Relaxed structures: BiIn2SbTe6

In a sheet of BiIn2SbTe6, a fraction x of the In atoms was replaced by Sc. Every composition used one cell of 20 atoms with 4 of these sites, and the atoms and the in-plane lattice relaxed.

A sheet of Bi2ScIn3Sb2Te12, relaxed in PBE (VASP):
20
Lattice="7.486 4.3284 0 -7.486 4.3284 0 0 0 20.2802" pbc="T T F"
Te -2.511 4.315 6.483
Te 4.975 4.342 6.483
Te 1.311 2.164 6.62
Te 1.299 6.493 6.556
Bi -1.247 6.493 8.133
In -4.951 4.309 8.153
In 2.535 4.348 8.153
Bi -1.216 2.164 8.254
Te 3.569 2.164 10.175
Te 3.537 6.493 10.173
Te -7.38 4.341 10.282
Te 0.106 4.316 10.282
Sc 1.207 2.164 12.012
Sb -2.511 4.337 12.152
Sb 4.975 4.32 12.152
In 1.336 6.493 12.404
Te -1.201 2.164 13.711
Te 2.474 4.181 13.756
Te -5.012 4.475 13.756
Te -1.293 6.493 13.799

A sheet of BiScInSbTe6, relaxed in PBE (VASP):
20
Lattice="7.4589 4.3072 0 -7.486 4.3542 0 0 0 20.2638" pbc="T T F"
Te 4.864 4.37 6.484
Te 1.22 6.78 6.502
Te -2.723 4.335 6.575
Te 1.312 2.132 6.65
In 2.307 4.538 7.948
Bi -1.329 6.52 8.069
Bi -1.257 2.189 8.213
Sc -5.042 4.418 8.41
Te 0.222 4.323 10.223
Te -7.379 4.376 10.21
Te -3.837 6.431 10.204
Te 3.508 6.501 10.158
Sc 1.295 2.074 11.936
Sb -2.52 4.316 12.097
Sb 5.015 4.295 12.269
In 1.365 6.326 12.385
Te -1.087 2.141 13.699
Te -4.974 4.386 13.693
Te 2.526 4.068 13.798
Te -1.244 6.448 13.801

A sheet of Bi2Sc3InSb2Te12, relaxed in PBE (VASP):
20
Lattice="7.5132 4.2721 0 -7.5132 4.2721 0 0 0 20.2474" pbc="T T F"
Te 4.938 4.272 6.438
Te 1.312 1.992 6.602
Te -2.733 4.272 6.569
Te 1.312 6.552 6.602
In 2.429 4.272 8.029
Bi -1.272 2.149 8.103
Bi -1.272 6.395 8.103
Sc -5.063 4.272 8.475
Te 3.615 2.141 10.16
Te 0.192 4.272 10.235
Te 3.615 6.403 10.16
Te -7.401 4.272 10.28
Sc 1.324 2.114 12.025
Sc 1.324 6.431 12.025
Sb -2.497 4.272 12.167
Sb 4.99 4.272 12.332
Te -1.117 2.153 13.748
Te -5.016 4.272 13.654
Te 2.437 4.272 13.702
Te -1.117 6.391 13.748

A sheet of BiSc2SbTe6, relaxed in PBE (VASP):
20
Lattice="7.5251 4.2299 0 -7.5251 4.2299 0 0 0 20.231" pbc="T T F"
Te -2.753 4.23 6.485
Te 4.772 4.23 6.485
Te 1.377 2.115 6.639
Te 1.377 6.345 6.639
Bi -1.272 2.115 7.996
Bi -1.272 6.345 7.996
Sc -5.101 4.23 8.369
Sc 2.424 4.23 8.369
Te 3.65 2.115 10.124
Te 3.65 6.345 10.124
Te -7.404 4.23 10.232
Te 0.122 4.23 10.232
Sc 1.349 2.115 11.941
Sc 1.349 6.345 11.941
Sb -2.509 4.23 12.294
Sb 5.016 4.23 12.294
Te -5.063 4.23 13.66
Te 2.462 4.23 13.66
Te -1.087 2.115 13.755
Te -1.087 6.345 13.755
